Relaxed structures: TlMnAsI6

One point defect at a time was put into TlMnAsI6: I vacancy; Mn interstitial; As interstitial. The perfect cell has 27 atoms. Its lattice was held, and the atoms relaxed.

TlMnAsI6 (P312), spin-polarized, relaxed in r2SCAN:
{"group": "P312", "cell": {"a": 7.446, "c": 7.633}, "sites": [["As", "1f", "2/3", "1/3", 0.5], ["I", "6l", 0.3677, 0.0018, 0.7179], ["Mn", "1d", "1/3", "2/3", 0.5], ["Tl", "1a", 0, 0, 0]]}

TlMnAsI6 (P312), spin-polarized, relaxed in HSE06:
{"group": "P312", "cell": {"a": 7.447, "c": 7.791}, "sites": [["As", "1f", "2/3", "1/3", 0.5], ["I", "6l", 0.3691, 0.0045, 0.7123], ["Mn", "1d", "1/3", "2/3", 0.5], ["Tl", "1a", 0, 0, 0]]}

A neutral I vacancy in TlMnAsI6 (P312), 27-atom cell, spin-polarized, relaxed in r2SCAN:
26
Lattice="7.4459 0 7.6332 -3.7229 6.4483 7.6332 -3.7229 -6.4483 7.6332" pbc="T T T"
I -1.308 -2.445 5.544
I 2.75 -0.115 5.597
Tl -0.11 1.309 6.777
I 1.227 2.451 9.548
I -2.53 0.163 9.616
I -2.363 -4.203 9.849
I 4.733 -0.109 9.895
I -2.483 4.198 9.921
I 1.239 -2.332 9.956
Mn -3.507 -1.858 11.134
As -0.011 -4.35 11.462
Mn 3.709 -2.283 11.495
As -3.71 2.2 11.492
Mn 0.035 4.169 11.454
As 3.819 1.921 11.628
I -4.733 -0.083 13.052
I -1.353 2.22 13.09
I 2.281 -4.074 13.241
I -1.643 -2.509 13.187
I 2.369 3.933 13.163
I 2.857 -0.077 13.277
Tl 3.651 6.391 15.159
Tl 0.039 -0.232 15.391
I -2.707 0.019 17.523
I 1.325 2.272 17.451
I 1.505 -2.503 17.559

A neutral I vacancy in TlMnAsI6 (P312), 27-atom cell, spin-polarized, relaxed in PBEsol:
26
Lattice="7.3121 0 7.4345 -3.6561 6.3325 7.4345 -3.6561 -6.3325 7.4345" pbc="T T T"
I -1.318 -2.383 5.413
I 2.711 -0.147 5.455
Tl -0.122 1.249 6.59
I -2.478 0.123 9.389
I 1.213 2.33 9.392
I -2.359 -4.128 9.584
I 4.673 -0.11 9.602
I -2.409 4.102 9.615
I 1.233 -2.262 9.706
Mn -3.467 -1.871 10.856
Mn 0.004 4.087 11.111
As -0.006 -4.289 11.199
Mn 3.631 -2.184 11.204
As -3.672 2.129 11.188
As 3.844 1.988 11.316
I -4.651 -0.103 12.723
I -1.32 2.221 12.794
I 2.341 3.888 12.772
I 2.243 -3.986 12.923
I -1.66 -2.509 12.895
I 2.85 -0.059 12.956
Tl 3.579 6.27 14.798
Tl 0.041 -0.158 14.874
I -2.644 -0.013 17.046
I 1.278 2.235 16.998
I 1.457 -2.419 17.058

A neutral I vacancy in TlMnAsI6 (P312), 27-atom cell, spin-polarized, relaxed in HSE06:
26
Lattice="7.4474 0 7.7913 -3.7237 6.4496 7.7913 -3.7237 -6.4496 7.7913" pbc="T T T"
I -1.297 -2.468 5.598
I 2.748 -0.104 5.663
Tl -0.035 1.339 7.01
I 1.25 2.554 9.747
I -2.536 0.197 9.834
I -2.315 -4.199 10.074
I 4.705 -0.115 10.141
I 1.219 -2.346 10.222
I -2.512 4.214 10.167
Mn -3.493 -1.845 11.364
As -0.025 -4.341 11.691
Mn 3.717 -2.327 11.739
As -3.699 2.208 11.711
Mn 0.015 4.194 11.706
As 3.777 1.867 11.853
I -4.742 -0.058 13.259
I -1.388 2.209 13.291
I -1.656 -2.517 13.436
I 2.349 3.901 13.414
I 2.273 -4.088 13.489
I 2.86 -0.084 13.512
Tl 3.644 6.362 15.392
Tl 0.07 -0.275 15.821
I 1.336 2.28 17.813
I 1.532 -2.546 17.944
I -2.712 0.063 17.936

A neutral Mn interstitial in TlMnAsI6 (P312), 27-atom cell, spin-polarized, relaxed in r2SCAN:
28
Lattice="7.4459 0 7.6332 -3.7229 6.4483 7.6332 -3.7229 -6.4483 7.6332" pbc="T T T"
I -1.295 -2.257 5.515
I 2.491 -0.236 5.629
I -1.617 2.476 5.581
Tl -0.249 0.092 7.623
Tl 7.289 0.081 7.684
I -2.521 4.009 9.73
I -2.673 -3.957 9.781
I 1.434 -2.464 9.801
I -2.982 0.025 9.77
I 1.242 2.263 9.782
I 4.647 0.116 9.903
As 1.464 -4.785 11.097
As -3.858 2.156 11.401
Mn -0.205 4.208 11.37
Mn -4.001 -2.056 11.521
As 3.538 2.235 11.476
Mn 3.768 -1.991 11.659
Mn -0.938 -4.387 11.841
I -5.068 0.124 13.048
I -1.458 2.193 13.024
I 2.162 4.29 12.966
I 2.552 0.151 13.159
I -1.719 -2.241 13.304
I 2.37 -3.652 13.599
Tl -0.193 0.08 15.4
I -3.249 -0.231 16.873
I 1.109 -2.275 17.445
I 1.288 2.545 17.442

A neutral Mn interstitial in TlMnAsI6 (P312), 27-atom cell, spin-polarized, relaxed in PBEsol:
28
Lattice="7.3121 0 7.4345 -3.6561 6.3325 7.4345 -3.6561 -6.3325 7.4345" pbc="T T T"
I -1.292 -2.218 5.383
I 2.426 -0.244 5.478
I -1.561 2.424 5.453
Tl -0.233 0.067 7.46
Tl 7.149 0.091 7.507
I -2.473 3.937 9.433
I -2.59 -3.878 9.513
I -2.932 -0.005 9.492
I 1.217 2.257 9.487
I 1.399 -2.419 9.553
I 4.544 0.086 9.635
As 1.456 -4.747 10.836
Mn -0.203 4.155 11.036
As -3.791 2.118 11.114
Mn -3.912 -2.027 11.225
As 3.483 2.206 11.179
Mn 3.662 -1.972 11.364
Mn -0.903 -4.308 11.548
I 2.123 4.295 12.593
I -4.972 0.096 12.732
I -1.398 2.169 12.678
I 2.492 0.138 12.839
I -1.685 -2.201 12.983
I 2.309 -3.563 13.3
Tl -0.196 0.081 15.009
I -3.222 -0.223 16.395
I 1.139 -2.247 16.958
I 1.23 2.509 16.979

A neutral Mn interstitial in TlMnAsI6 (P312), 27-atom cell, spin-polarized, relaxed in HSE06:
28
Lattice="7.4474 0 7.7913 -3.7237 6.4496 7.7913 -3.7237 -6.4496 7.7913" pbc="T T T"
I -1.27 -2.254 5.595
I -1.658 2.484 5.642
I 2.49 -0.261 5.734
Tl -0.27 0.131 7.712
I -2.677 -3.945 10.022
I -2.973 0.051 10.028
I 1.247 2.25 10.009
I -2.533 4.008 9.97
I 1.462 -2.519 10.063
I 4.645 0.126 10.135
As 1.484 -4.81 11.373
As -3.85 2.155 11.638
Mn -0.205 4.199 11.604
As 3.525 2.235 11.689
Mn -4.024 -2.046 11.755
Mn 3.786 -1.992 11.903
Mn -0.951 -4.399 12.1
I 2.178 4.274 13.188
I -5.056 0.15 13.297
I -1.456 2.177 13.251
I 2.55 0.176 13.368
I -1.762 -2.259 13.578
I 2.375 -3.624 13.859
Tl 3.567 -6.328 15.623
Tl -0.195 0.056 15.678
I -3.224 -0.211 17.282
I 1.094 -2.276 17.827
I 1.304 2.515 17.864

A neutral As interstitial in TlMnAsI6 (P312), 27-atom cell, spin-polarized, relaxed in r2SCAN:
28
Lattice="7.4459 0 7.6332 -3.7229 6.4483 7.6332 -3.7229 -6.4483 7.6332" pbc="T T T"
I -1.193 -2.112 5.156
I 2.606 -0.128 5.566
I -1.507 2.233 5.68
Tl 7.355 -0.013 7.649
Tl -0.036 -0.169 7.834
I -2.041 -3.497 8.261
I -2.342 3.835 9.729
I 4.549 -0.059 9.803
I 1.387 2.342 9.804
I -2.762 -0.142 9.926
I 1.28 -2.474 9.95
As -2.618 -4.384 10.588
As -3.708 2.067 11.408
As -0.27 -4.442 11.533
Mn 3.645 -2.298 11.548
As 3.649 2.012 11.533
Mn -0.049 4.19 11.51
Mn -3.81 -2.258 11.708
I -1.406 2.227 13.146
I 2.312 4.075 13.12
I -4.812 -0.076 13.166
I 2.606 -0.035 13.17
I 2.523 -4.115 13.305
I -1.495 -2.466 13.256
Tl -0.084 -0.121 15.508
I -3.062 -0.034 17.395
I 1.358 2.275 17.399
I 1.496 -2.535 17.515

A neutral As interstitial in TlMnAsI6 (P312), 27-atom cell, spin-polarized, relaxed in PBEsol:
28
Lattice="7.3121 0 7.4345 -3.6561 6.3325 7.4345 -3.6561 -6.3325 7.4345" pbc="T T T"
Tl -0.04 0.066 0.214
I -1.172 -2.019 4.983
I 2.534 -0.164 5.427
I -1.435 2.167 5.531
Tl -0.028 -0.17 7.644
I -1.98 -3.317 7.975
I -2.263 3.732 9.445
I 4.4 -0.096 9.494
I 1.361 2.344 9.531
I -2.728 -0.181 9.647
I 1.259 -2.436 9.698
As -2.643 -4.278 10.282
As -3.647 1.995 11.118
As -0.281 -4.345 11.231
As 3.584 1.997 11.238
Mn -0.043 4.126 11.226
Mn 3.569 -2.256 11.269
Mn -3.7 -2.255 11.398
I -4.739 -0.143 12.805
I -1.348 2.17 12.821
I 2.303 4.057 12.782
I 2.468 -4.093 12.939
I -1.491 -2.4 12.947
I 2.556 -0.06 12.862
Tl -0.093 -0.12 15.119
I -3.055 -0.035 16.902
I 1.316 2.243 16.935
I 1.529 -2.521 17.04
